Crystal record: In2CuGa3O6 (C2/m)

This crystal was built from CuGaO2 (R-3m) by replacing 66.7% of the Cu by In in an ordered pattern.

Method
The DFT code relaxed the cell in r2SCAN, with the DFT code's soft PAW datasets, plane waves to 500 eV, Gaussian smearing of 0.1 eV. A copy was also relaxed with the hybrid HSE06 and PBEsol.

Computing times, on virtual CPUs of a shared AMD EPYC server
Method | k-points | One run
r2SCAN | 8×8×6 | 2.1 min on 1 CPU
PBEsol | 8×8×6 | 1.7 min on 1 CPU
HSE06 | 8×8×6 | 2.1 min on 8 CPUs
HSE12s | 8×8×6 | 2.4 min on 8 CPUs
One run is the wall time to compute the 12-atom cell from scratch, at fixed geometry with those k-points, plus any analysis of its bands, orbitals and charges, which differs between methods.

HSE06 tends to make a metal's bands too wide and its moments too large, so a GGA is often nearer to measurement. The density of states is a broadened average over interpolated bands, and can be 20% or more from the value at the Fermi level itself.

Structure
The crystal is monoclinic (C2/m). Its primitive cell in fractional coordinates:
a, b, c = 5.139, 5.139, 6.578 Å; α, β, γ = 82.56°, 82.56°, 119.85°
O 0.7842 0.4575 0.6497
O 0.101 0.101 0.682
O 0.4575 0.7842 0.6497
O 0.5425 0.2158 0.3503
O 0.899 0.899 0.318
O 0.2158 0.5425 0.3503
Cu 0 0 0
In 0.3319 0.6681 0
In 0.6681 0.3319 0
Ga 0.5 0.5 0.5
Ga 0.8347 0.1653 0.5
Ga 0.1653 0.8347 0.5

Stability
At 0 K, r2SCAN finds no imaginary vibration at the zone centre. Its r2SCAN energy of mixing from CuGaO2 and InGaO2 in the R-3m structure is +87 meV/atom.

Properties
Property | r2SCAN | HSE06 | PBEsol
Formation energy (eV/atom) | −1.511 | −1.354 | −1.389
Volume per atom (Å³) | 12.13 | 12.20 | 12.14
Bulk modulus (GPa) | n/a | n/a | 144
Density of states within 0.4 eV of E_F (states/eV per atom) | 0.21 | 0.16 | 0.21
Shear modulus (GPa) | n/a | n/a | 63
Debye temperature from elasticity (K) | n/a | n/a | 439

It has no band gap in r2SCAN. It has none in HSE06 or HSE12s either.